Computed properties of MnBe5Te6 (Cm)

MnBe5Te6 was built from BeTe (F-43m) by replacing 16.7% of the Be by Mn in an ordered pattern.

The geometry is from HSE06 (our DFT code, 420 eV cutoff) under symmetry constraints. Values from r2SCAN (our DFT code) follow a separate relaxation.

Computing times, on virtual CPUs of a shared AMD EPYC server
Method | k-points | One run
HSE06 (our DFT code) | 3×3×3 | 3.7 min on 2 CPUs
r2SCAN (our DFT code) | 5×5×5 | 4 min on 2 CPUs
SCAN+rVV10 (VASP) | 5×5×5 | not given
PBEsol+DMFT (w2dynamics) | 6×6×6 | not given
One run is the wall time to compute the 12-atom cell from scratch, at fixed geometry with those k-points, plus any analysis of its bands, orbitals and charges, which differs between methods. Semilocal runs correct the energies, forces and stresses of HSE06 (our DFT code) for a coarse k-mesh, and a single run's time leaves them out. DMFT's k-points and times are for primitive cells, which can have fewer atoms, and one run covers its bands and all the iterations of its loop.

Spin-orbit coupling is left out of the properties listed below, though the crystal holds Te. The formation energy's elemental references include antiferromagnetic fcc Mn. The HSE06 k-mesh is coarse, which can put its gap about 0.05 eV off. Bulk MnBe5Te6 was computed with parallel spins. At its relaxed geometry under PBEsol, the lower of two antiparallel starts ends within 15 meV per magnetic atom, so the true order is left open.

{"space_group": "Cm (No. 8)", "abc_angstrom": [7.049, 12.235, 7.045], "angles": [90, 109.46, 90], "sites": [["Mn", "2a", 0.9969, 0, 0.0019], ["Be", "4b", 0.0006, 0.1711, 0.4999], ["Be", "4b", 0.4991, 0.1655, 0], ["Be", "2a", 0.5027, 0, 0.4995], ["Te", "2a", 0.8707, 0, 0.597], ["Te", "4b", 0.3634, 0.3177, 0.1322], ["Te", "4b", 0.3761, 0.1652, 0.6276], ["Te", "2a", 0.4013, 0, 0.1321]]}

At 0 K, PBEsol in our DFT code finds no imaginary vibration at the zone centre. Its HSE06 energy of mixing from BeTe and MnTe in the F-43m structure is +30 meV/atom.

Property | Method and value
Band gap (eV) | HSE06 gives 2.10, r2SCAN gives 1.49
Formation energy (eV/atom) | HSE06 gives −0.505, r2SCAN gives −0.458
Spin moment per atom (μB) | HSE06 gives 0.42, r2SCAN gives 0.42
Volume per atom (Å³) | HSE06 gives 23.87, r2SCAN gives 24.06

LDA in the program VASP disagrees on the band gap, giving 0.61 eV. PBEsol in our DFT code disagrees on the formation energy, giving −0.256 eV/atom. Dynamical mean-field theory (PBEsol+DMFT in w2dynamics; U = 6 eV and J = 0.76 eV on Mn d; a static U of 2 eV on Te p) describes the paramagnet at 600 K. Such results depend on U and J, and a gap is typically 0.6 eV off. The paramagnet is an insulator, whose states are 8% Mn d just below the gap and 3% just above. It has a gap of about 2.3 eV and unscreened d moments of up to 4.8 μB.